AgZn5 (F-43m)

This crystal was derived from AgZn5 (P-62m) by relaxing it anew from a structure of space group F-43m.

Structure relaxed by r2SCAN in our DFT code. Relaxed separately: the hybrid HSE06 (our DFT code) and PBEsol (our DFT code).

Computing times, on virtual CPUs of a shared AMD EPYC server
Method | k-points | One run
r2SCAN (our DFT code) | 9×9×9 | 27 s on 1 CPU
PBEsol (our DFT code) | 9×9×9 | 14 s on 1 CPU
LAK (VASP) | 9×9×9 | not given
HSE12s (our DFT code) | 7×7×7 | 49 s on 4 CPUs
HSE06 (our DFT code) | 7×7×7 | 36 s on 4 CPUs
RPA@r2SCAN (VASP) | n/a | not given
One run is the wall time to compute the 6-atom cell from scratch, at fixed geometry with those k-points, plus any analysis of its bands, orbitals and charges, which differs between methods. The RPA's time for a cell covers about twenty starts of its program, on the primitive cell and several k-meshes, which count as one run.

A machine-learned potential finds that this structure, once disturbed, distorts and gains at least 57 meV per atom. r2SCAN: This metal's shear constants change too much with the k-mesh or smearing to give. HSE06 tends to make a metal's bands too wide and its moments too large, so a GGA is often nearer to measurement. The density of states is a broadened average over interpolated bands, and can be 20% or more from the value at the Fermi level itself.

The crystal is cubic (F-43m). Its primitive cell in fractional coordinates:
a, b, c = 5.003, 5.003, 5.003 Å; α, β, γ = 60°, 60°, 60°
Zn 0.75 0.75 0.75
Zn 0.375 0.875 0.375
Zn 0.375 0.375 0.875
Zn 0.375 0.375 0.375
Zn 0.875 0.375 0.375
Ag 0 0 0

Formation energy (eV/atom): r2SCAN gives 0.038, HSE06 gives 0.014, PBEsol gives 0.032
Volume per atom (Å³): r2SCAN gives 14.76, HSE06 gives 15.48, PBEsol gives 14.52
Bulk modulus (GPa): r2SCAN gives 97, HSE06 gives 78, PBEsol gives 100
Density of states at E_F (states/eV per atom): r2SCAN gives 0.27, HSE06 gives 0.22, PBEsol gives 0.29
Shear modulus (GPa): HSE06 gives 8
Debye temperature from elasticity (K): HSE06 gives 137

It has no band gap in r2SCAN, and the states at the Fermi level are mainly Zn p and Zn s. It has none in HSE12s or HSE06 either. The machine-learned potential PET-OMAD-S disagrees on the Debye temperature from elasticity, giving 291 K.

At 0 K, PBEsol finds it unstable, with imaginary vibration at the zone centre (down to 31i cm⁻¹). In r2SCAN another structure, of space group P-62m, lies 67 meV/atom lower. The RPA's numerical error is about 5 meV per atom in a crystal with a clear gap and 15 in one without, or at times three times that, so it doesn't resolve smaller differences. In RPA@r2SCAN (VASP), at the r2SCAN geometry, this crystal's formation energy from the elements is 0.030 eV/atom, and another structure, of space group P-62m, lies 88 meV/atom lower.